Relaxed structures: Sr3CuPtO6

In Sr3CuPtO6, every Cu atom was replaced by Co, Ni or Cd. Each began in the structure of Sr3CuPtO6, and the atoms and the lattice relaxed within its symmetry.

Sr3CuPtO6 (C2/c), spin-polarized, relaxed in PBEsol (Quantum ESPRESSO):
{"group": "C2/c", "cell": {"a": 9.322, "b": 9.651, "c": 6.645, "beta": 91.08}, "sites": [["Cu", "4e", 0, 0.3059, 0.25], ["O", "8f", 0.056, 0.3388, 0.5373], ["O", "8f", 0.1461, 0.0713, 0.4285], ["O", "8f", 0.2101, 0.314, 0.2148], ["Pt", "4d", 0.25, 0.25, 0.5], ["Sr", "4e", 0, 0.0995, 0.75], ["Sr", "8f", 0.1848, 0.4263, 0.8778]]}

Sr3NiPtO6 (R-3c), spin-polarized, relaxed in PBEsol (Quantum ESPRESSO):
{"group": "R-3c", "cell": {"a": 9.478, "c": 11.215}, "sites": [["Ni", "6a", 0, 0, 0.25], ["O", "36f", 0.0225, 0.1731, 0.8853], ["Pt", "6b", 0, 0, 0], ["Sr", "18e", 0, 0.3633, 0.75]]}

Sr3CdPtO6 (R-3c), relaxed in PBEsol (Quantum ESPRESSO):
{"group": "R-3c", "cell": {"a": 9.551, "c": 11.679}, "sites": [["Cd", "6a", 0, 0, 0.25], ["O", "36f", 0.0219, 0.1794, 0.8946], ["Pt", "6b", 0, 0, 0], ["Sr", "18e", 0, 0.363, 0.75]]}

Sr3CdPtO6 (C2/c), held on the lattice of Sr3CuPtO6, relaxed in PBEsol (Quantum ESPRESSO):
{"group": "C2/c", "cell": {"a": 9.322, "b": 9.651, "c": 6.645, "beta": 91.08}, "sites": [["Cd", "4e", 0, 0.2504, 0.25], ["O", "8f", 0.0648, 0.3526, 0.5517], ["O", "8f", 0.1329, 0.0816, 0.416], ["O", "8f", 0.2363, 0.3176, 0.2116], ["Pt", "4d", 0.25, 0.25, 0.5], ["Sr", "4e", 0, 0.1136, 0.75], ["Sr", "8f", 0.1821, 0.4318, 0.8862]]}
